Relaxed structures: Sr3WO6

In Sr3WO6, one W atom in 4 (site 1 of 2) was replaced by Mo, Te or Ta. All runs used one cell of 40 atoms, in which the atoms and the lattice relaxed.

Sr3WO6 (R-3), relaxed in r2SCAN (VASP):
{"group": "R-3", "cell": {"a": 9.851, "c": 11.506}, "sites": [["O", "18f", 0.0256, 0.1709, 0.9012], ["O", "18f", 0.0258, 0.1766, 0.407], ["Sr", "18f", 0.0402, 0.2696, 0.2062], ["W", "3a", 0, 0, 0], ["W", "3b", 0, 0, 0.5]]}

Sr3WO6 (R-3), relaxed in PBEsol (VASP):
{"group": "R-3", "cell": {"a": 9.794, "c": 11.447}, "sites": [["O", "18f", 0.0259, 0.1718, 0.9007], ["O", "18f", 0.0263, 0.1778, 0.4067], ["Sr", "18f", 0.0407, 0.2696, 0.2058], ["W", "3a", 0, 0, 0], ["W", "3b", 0, 0, 0.5]]}

Sr3WO6 (R-3), relaxed in BLYP (SIESTA):
{"group": "R-3", "cell": {"a": 10.025, "c": 11.736}, "sites": [["O", "18f", 0.0253, 0.1706, 0.9016], ["O", "18f", 0.0281, 0.1773, 0.4073], ["Sr", "18f", 0.0397, 0.2687, 0.2069], ["W", "3a", 0, 0, 0], ["W", "3b", 0, 0, 0.5]]}

Mo substituting for W (site 1 of 2) in Sr3WO6 (R-3), 1 in 4, relaxed in r2SCAN (VASP):
{"group": "R-3", "cell": {"a": 9.851, "c": 22.974}, "sites": [["Mo", "3a", 0, 0, 0], ["O", "18f", 0.0255, 0.1705, 0.0492], ["O", "18f", 0.0256, 0.171, 0.5494], ["O", "18f", 0.0257, 0.1766, 0.2966], ["O", "18f", 0.026, 0.1767, 0.7966], ["Sr", "18f", 0.0402, 0.2691, 0.8973], ["Sr", "18f", 0.0404, 0.2698, 0.397], ["W", "3b", 0, 0, 0.5], ["W", "6c", 0, 0, 0.2499]]}

Mo substituting for W (site 1 of 2) in Sr3WO6 (R-3), 1 in 4, relaxed in PBEsol (VASP):
{"group": "R-3", "cell": {"a": 9.792, "c": 22.856}, "sites": [["Mo", "3a", 0, 0, 0], ["O", "18f", 0.0258, 0.1713, 0.0494], ["O", "18f", 0.0259, 0.1719, 0.5497], ["O", "18f", 0.0262, 0.1778, 0.2967], ["O", "18f", 0.0265, 0.1779, 0.7968], ["Sr", "18f", 0.0407, 0.269, 0.8975], ["Sr", "18f", 0.0408, 0.2698, 0.3972], ["W", "3b", 0, 0, 0.5], ["W", "6c", 0, 0, 0.2499]]}

Te substituting for W (site 1 of 2) in Sr3WO6 (R-3), 1 in 4, relaxed in r2SCAN (VASP):
{"group": "R-3", "cell": {"a": 9.857, "c": 23.032}, "sites": [["O", "18f", 0.0251, 0.1704, 0.5495], ["O", "18f", 0.0256, 0.1767, 0.7964], ["O", "18f", 0.0258, 0.171, 0.0493], ["O", "18f", 0.0272, 0.1769, 0.2965], ["Sr", "18f", 0.0389, 0.2692, 0.3965], ["Sr", "18f", 0.0405, 0.2718, 0.8966], ["Te", "3a", 0, 0, 0], ["W", "3b", 0, 0, 0.5], ["W", "6c", 0, 0, 0.25]]}

Te substituting for W (site 1 of 2) in Sr3WO6 (R-3), 1 in 4, relaxed in PBEsol (VASP):
{"group": "R-3", "cell": {"a": 9.805, "c": 22.934}, "sites": [["O", "18f", 0.0254, 0.1712, 0.5497], ["O", "18f", 0.026, 0.1777, 0.7965], ["O", "18f", 0.0262, 0.1728, 0.05], ["O", "18f", 0.0278, 0.178, 0.2966], ["Sr", "18f", 0.0396, 0.269, 0.3966], ["Sr", "18f", 0.041, 0.2722, 0.8965], ["Te", "3a", 0, 0, 0], ["W", "3b", 0, 0, 0.5], ["W", "6c", 0, 0, 0.25]]}

Ta substituting for W (site 1 of 2) in Sr3WO6 (R-3), 1 in 4, spin-polarized, relaxed in r2SCAN (VASP):
{"group": "R-3", "cell": {"a": 9.878, "c": 23.087}, "sites": [["O", "18f", 0.025, 0.1701, 0.5492], ["O", "18f", 0.0258, 0.176, 0.7963], ["O", "18f", 0.0264, 0.1747, 0.0514], ["O", "18f", 0.0266, 0.1764, 0.2964], ["Sr", "18f", 0.04, 0.2691, 0.3968], ["Sr", "18f", 0.04, 0.2694, 0.8966], ["Ta", "3a", 0, 0, 0], ["W", "3b", 0, 0, 0.5], ["W", "6c", 0, 0, 0.25]]}

Ta substituting for W (site 1 of 2) in Sr3WO6 (R-3), 1 in 4, spin-polarized, relaxed in PBEsol (VASP):
{"group": "R-3", "cell": {"a": 9.819, "c": 22.97}, "sites": [["O", "18f", 0.0253, 0.171, 0.5495], ["O", "18f", 0.0263, 0.1771, 0.7964], ["O", "18f", 0.0267, 0.1756, 0.0517], ["O", "18f", 0.0272, 0.1775, 0.2966], ["Sr", "18f", 0.0401, 0.2691, 0.3969], ["Sr", "18f", 0.0403, 0.2689, 0.8969], ["Ta", "3a", 0, 0, 0], ["W", "3b", 0, 0, 0.5], ["W", "6c", 0, 0, 0.25]]}

Ta substituting for W (site 1 of 2) in Sr3WO6 (R-3), 1 in 4, spin-polarized, relaxed in BLYP (SIESTA):
{"group": "R-3", "cell": {"a": 10.049, "c": 23.565}, "sites": [["O", "18f", 0.0247, 0.1698, 0.549], ["O", "18f", 0.0263, 0.1742, 0.0511], ["O", "18f", 0.028, 0.1765, 0.7961], ["O", "18f", 0.0288, 0.177, 0.2963], ["Sr", "18f", 0.0391, 0.268, 0.3964], ["Sr", "18f", 0.0395, 0.2681, 0.8963], ["Ta", "3a", 0, 0, 0], ["W", "3b", 0, 0, 0.5], ["W", "6c", 0, 0, 0.2501]]}
